Relaxed structures: WMoSe4

The amount of Cl in WMoSe4 was varied, by putting it in place of one Se atom (next to 3 Mo) in cells of 24 and 6 atoms. In each cell the atoms and the lattice relaxed.

Cl substituting for Se (next to 3 Mo) in WMoSe4 (P-6m2), 6.25% Cl, spin-polarized, relaxed in PBE+D3(BJ) (GPAW):
{"group": "P3m1", "cell": {"a": 6.53, "c": 12.722}, "sites": [["Cl", "1a", 0, 0, 0.1296], ["Mo", "1b", "1/3", "2/3", 0.0001], ["Mo", "3d", 0.3334, 0.1667, 0.0007], ["Se", "1a", 0, 0, 0.8677], ["Se", "1b", "1/3", "2/3", 0.3668], ["Se", "1b", "1/3", "2/3", 0.6327], ["Se", "3d", 0.0011, 0.5005, 0.1331], ["Se", "3d", 0.3331, 0.1665, 0.3667], ["Se", "3d", 0.3334, 0.1667, 0.6326], ["Se", "3d", 0.5015, 0.003, 0.8684], ["W", "1a", 0, 0, 0.4998], ["W", "3d", 0.0001, 0.5, 0.4996]]}

Cl substituting for Se (next to 3 Mo) in WMoSe4 (P-6m2), 25% Cl, relaxed in PBE+D3(BJ) (GPAW):
6
Lattice="1.6194 -2.8049 0 1.6194 2.8049 0 0 0 12.9401" pbc="T T T"
Cl 1.619 -0.935 1.717
Se 1.619 0.935 4.784
W 1.619 -0.935 6.485
Se 1.619 0.935 8.186
Se 1.619 -0.935 11.229
Mo 1.619 0.935 12.889
